Relaxed structures: BaPbF6

One point defect at a time was put into strained BaPbF6: F vacancy; F interstitial; Pb interstitial. The perfect cell has 24 atoms. Its lattice was held, and the atoms relaxed.

BaPbF6 (R-3m), under +1.6% of biaxial strain in the (0001) plane, relaxed in PBEsol (Quantum ESPRESSO):
{"group": "R-3m", "cell": {"a": 7.699, "c": 7.521}, "sites": [["Ba", "3b", 0, 0, 0.5], ["F", "18h", 0.0921, 0.546, 0.8438], ["Pb", "3a", 0, 0, 0]]}

BaPbF6 (R-3m), under +1.6% of biaxial strain in the (0001) plane, relaxed in PBE (CP2K):
{"group": "R-3m", "cell": {"a": 7.699, "c": 7.818}, "sites": [["Ba", "3b", 0, 0, 0.5], ["F", "18h", 0.0904, 0.5452, 0.8406], ["Pb", "3a", 0, 0, 0]]}

A neutral F vacancy in BaPbF6 (R-3m), under +1.6% of biaxial strain in the (0001) plane, 24-atom cell, spin-polarized, relaxed in PBEsol (Quantum ESPRESSO):
23
Lattice="0 0 7.5209 -3.8494 6.6673 0 -7.6987 0 0" pbc="T T T"
F -2.442 3.035 1.147
Ba -7.805 4.384 1.132
F -3.864 0.637 1.288
F -7.745 1.558 1.269
F -5.229 3.003 1.288
F -10.222 5.848 1.269
F -5.306 5.826 1.466
Pb -3.764 2.272 2.575
F -7.459 2.925 3.461
F -8.895 5.412 3.461
Ba -7.399 0.173 3.671
F -2.306 1.38 3.766
F -3.807 3.98 3.766
F -5.087 1.508 4.022
Pb -7.666 4.464 5.026
F -6.462 0.714 6.15
F -1.552 0.726 6.214
F -9.189 3.585 6.222
F -3.997 4.961 6.214
Ba -3.92 2.182 6.411
F -6.341 3.528 6.501
F -7.814 6.079 6.501
Pb -4.004 6.578 7.51

A neutral F interstitial in BaPbF6 (R-3m), under +1.6% of biaxial strain in the (0001) plane, 24-atom cell, spin-polarized, relaxed in PBEsol (Quantum ESPRESSO):
25
Lattice="0 0 7.5209 -3.8494 6.6673 0 -7.6987 0 0" pbc="T T T"
Pb -7.609 0.052 0.075
F -8.054 1.968 0.963
F -10.021 5.376 0.963
F -3.761 0.613 1.223
F -2.508 2.997 1.167
F -5.199 3.103 1.223
Ba -7.505 4.556 1.256
F -5.06 5.968 1.506
F -6.392 0.754 1.764
Pb -3.861 2.215 2.567
F -7.622 2.852 3.636
F -9.04 5.307 3.636
F -6.269 5.27 3.712
F -2.397 1.45 3.851
F -3.792 3.866 3.851
F -5.134 1.481 4.032
Ba -3.893 6.642 3.959
Pb -7.704 4.442 4.992
F -6.262 0.83 6.233
F -9.152 3.606 6.215
F -1.38 0.741 6.253
Ba -3.791 2.256 6.309
F -6.32 3.651 6.347
F -3.898 5.102 6.253
F -7.696 6.036 6.347

A neutral Pb interstitial in BaPbF6 (R-3m), under +1.6% of biaxial strain in the (0001) plane, 24-atom cell, relaxed in PBEsol (Quantum ESPRESSO):
{"group": "C2/m", "cell": {"a": 13.335, "b": 7.699, "c": 7.521, "beta": 90.0}, "sites": [["Ba", "2d", 0, 0.5, 0.5], ["Ba", "4i", 0.0855, 0, 0.7594], ["F", "4i", 0.0929, 0, 0.1019], ["F", "4i", 0.1478, 0.5, 0.7073], ["F", "4i", 0.2441, 0.5, 0.4186], ["F", "8j", 0.0061, 0.3272, 0.8297], ["F", "8j", 0.0938, 0.1726, 0.4483], ["F", "8j", 0.2354, 0.2307, 0.1749], ["Pb", "4i", 0.1215, 0.5, 0.0299], ["Pb", "4i", 0.1966, 0, 0.3191]]}

A neutral Pb interstitial in BaPbF6 (R-3m), under +1.6% of biaxial strain in the (0001) plane, 24-atom cell, relaxed in PBE (CP2K):
{"group": "C2/m", "cell": {"a": 13.335, "b": 7.699, "c": 7.818, "beta": 90.0}, "sites": [["Ba", "2d", 0, 0.5, 0.5], ["Ba", "4i", 0.0899, 0, 0.7622], ["F", "4i", 0.0974, 0, 0.1035], ["F", "4i", 0.1449, 0.5, 0.7198], ["F", "4i", 0.2356, 0.5, 0.4282], ["F", "8j", 0.0015, 0.3228, 0.83], ["F", "8j", 0.0961, 0.1732, 0.4509], ["F", "8j", 0.2385, 0.2416, 0.1796], ["Pb", "4i", 0.1239, 0.5, 0.0403], ["Pb", "4i", 0.1989, 0, 0.3193]]}
